Relaxed structures: RhGe

Films of RhGe with (001) faces were cut to different thicknesses. Each has the bulk's composition, and bare surfaces. The in-plane lattice was held at the bulk's, and all atoms relaxed.

The (001) surface of RhGe (Pnma), 6.5 Å film, relaxed in PBEsol (GPAW):
8
Lattice="5.6733 0 0 0 3.2547 0 0 0 18.6499" pbc="T T F"
Ge 1.296 0.814 6.604
Rh 2.857 2.441 7.563
Rh 5.664 2.441 7.849
Ge 4.077 0.814 8.971
Ge 1.597 2.441 9.679
Rh 0.01 0.814 10.801
Rh 2.817 0.814 11.086
Ge 4.377 2.441 12.046
